Relaxed structures: PbHfO3

In PbHfO3, every O atom was replaced by S or Se. Each began in the structure of PbHfO3, and the atoms and the lattice relaxed within its symmetry.

PbHfO3 (Pm-3m), unstable to distortion according to a learned potential, relaxed in HSE06 (VASP):
{"group": "Pm-3m", "cell": {"a": 4.115}, "sites": [["Hf", "1b", 0.5, 0.5, 0.5], ["O", "3c", 0, 0.5, 0.5], ["Pb", "1a", 0, 0, 0]]}

PbHfO3 (Pm-3m), unstable to distortion according to a learned potential, relaxed in MS2 (GPAW):
{"group": "Pm-3m", "cell": {"a": 4.125}, "sites": [["Hf", "1b", 0.5, 0.5, 0.5], ["O", "3c", 0, 0.5, 0.5], ["Pb", "1a", 0, 0, 0]]}

PbHfO3 (Pm-3m), unstable to distortion according to a learned potential, relaxed in r2SCAN50 (VASP):
{"group": "Pm-3m", "cell": {"a": 4.08}, "sites": [["Hf", "1b", 0.5, 0.5, 0.5], ["O", "3c", 0, 0.5, 0.5], ["Pb", "1a", 0, 0, 0]]}

PbHfS3 (Pm-3m), unstable to distortion according to a learned potential, relaxed in HSE06 (VASP):
{"group": "Pm-3m", "cell": {"a": 4.929}, "sites": [["Hf", "1b", 0.5, 0.5, 0.5], ["Pb", "1a", 0, 0, 0], ["S", "3c", 0, 0.5, 0.5]]}

PbHfS3 (Pm-3m), unstable to distortion according to a learned potential, relaxed in PBEsol (VASP):
{"group": "Pm-3m", "cell": {"a": 4.9}, "sites": [["Hf", "1b", 0.5, 0.5, 0.5], ["Pb", "1a", 0, 0, 0], ["S", "3c", 0, 0.5, 0.5]]}

PbHfS3 (Pm-3m), unstable to distortion according to a learned potential, relaxed in MS2 (GPAW):
{"group": "Pm-3m", "cell": {"a": 4.933}, "sites": [["Hf", "1b", 0.5, 0.5, 0.5], ["Pb", "1a", 0, 0, 0], ["S", "3c", 0, 0.5, 0.5]]}

PbHfS3 (Pm-3m), unstable to distortion according to a learned potential, relaxed in r2SCAN50 (VASP):
{"group": "Pm-3m", "cell": {"a": 4.9}, "sites": [["Hf", "1b", 0.5, 0.5, 0.5], ["Pb", "1a", 0, 0, 0], ["S", "3c", 0, 0.5, 0.5]]}

PbHfSe3 (Pm-3m), unstable to distortion according to a learned potential, relaxed in PBEsol (VASP):
{"group": "Pm-3m", "cell": {"a": 5.127}, "sites": [["Hf", "1b", 0.5, 0.5, 0.5], ["Pb", "1a", 0, 0, 0], ["Se", "3c", 0, 0.5, 0.5]]}

PbHfSe3 (Pm-3m), unstable to distortion according to a learned potential, relaxed in r2SCAN (VASP):
{"group": "Pm-3m", "cell": {"a": 5.169}, "sites": [["Hf", "1b", 0.5, 0.5, 0.5], ["Pb", "1a", 0, 0, 0], ["Se", "3c", 0, 0.5, 0.5]]}

PbHfSe3 (Pm-3m), unstable to distortion according to a learned potential, relaxed in MS2 (GPAW):
{"group": "Pm-3m", "cell": {"a": 5.15}, "sites": [["Hf", "1b", 0.5, 0.5, 0.5], ["Pb", "1a", 0, 0, 0], ["Se", "3c", 0, 0.5, 0.5]]}

PbHfSe3 (Pm-3m), unstable to distortion according to a learned potential, relaxed in r2SCAN50 (VASP):
{"group": "Pm-3m", "cell": {"a": 5.117}, "sites": [["Hf", "1b", 0.5, 0.5, 0.5], ["Pb", "1a", 0, 0, 0], ["Se", "3c", 0, 0.5, 0.5]]}
